Relaxed structures: WMoSe2S2

In WMoSe2S2, one Se atom in 8 (next to 3 W) was replaced by As, Br or Bi. All runs used one cell of 24 atoms, in which the atoms and the lattice relaxed.

As substituting for Se (next to 3 W) in WMoSe2S2 (P3m1), 1 in 8, relaxed in PBE+D3(BJ) (VASP):
{"group": "P3m1", "cell": {"a": 6.449, "c": 12.255}, "sites": [["As", "1a", 0, 0, 0.1329], ["Mo", "1a", 0, 0, 0.5099], ["Mo", "3d", 0.5001, 0.0003, 0.51], ["S", "1a", 0, 0, 0.8652], ["S", "1b", "1/3", "2/3", 0.6339], ["S", "3d", 0.002, 0.501, 0.8661], ["S", "3d", 0.3334, 0.1667, 0.6339], ["Se", "1b", "1/3", "2/3", 0.3708], ["Se", "3d", 0.3328, 0.1664, 0.3703], ["Se", "3d", 0.5003, 0.0006, 0.1294], ["W", "1b", "1/3", "2/3", 0.9898], ["W", "3d", 0.3313, 0.1657, 0.9894]]}

Br substituting for Se (next to 3 W) in WMoSe2S2 (P3m1), 1 in 8, relaxed in PBE+D3(BJ) (VASP):
{"group": "P3m1", "cell": {"a": 6.414, "c": 12.453}, "sites": [["Br", "1a", 0, 0, 0.1382], ["Mo", "1a", 0, 0, 0.5098], ["Mo", "3d", 0.0005, 0.5002, 0.5102], ["S", "1a", 0, 0, 0.8655], ["S", "1b", "1/3", "2/3", 0.6334], ["S", "3d", 0.3331, 0.1666, 0.6331], ["S", "3d", 0.5017, 0.0034, 0.8647], ["Se", "1b", "1/3", "2/3", 0.372], ["Se", "3d", 0.0011, 0.5005, 0.1284], ["Se", "3d", 0.3337, 0.1668, 0.3722], ["W", "1b", "1/3", "2/3", 0.989], ["W", "3d", 0.3336, 0.1668, 0.9887]]}

Bi substituting for Se (next to 3 W) in WMoSe2S2 (P3m1), 1 in 8, spin-polarized, relaxed in PBE+D3(BJ) (VASP):
{"group": "P3m1", "cell": {"a": 6.438, "c": 12.644}, "sites": [["Bi", "1a", 0, 0, 0.1564], ["Mo", "1a", 0, 0, 0.5132], ["Mo", "3d", 0.0007, 0.5003, 0.5146], ["S", "1a", 0, 0, 0.8609], ["S", "1b", "1/3", "2/3", 0.6353], ["S", "3d", 0.3325, 0.1663, 0.6348], ["S", "3d", 0.5001, 0.0003, 0.8616], ["Se", "1b", "1/3", "2/3", 0.3783], ["Se", "3d", 0.0007, 0.5004, 0.119], ["Se", "3d", 0.3361, 0.1681, 0.3792], ["W", "1b", "1/3", "2/3", 0.9832], ["W", "3d", 0.3301, 0.1651, 0.9818]]}
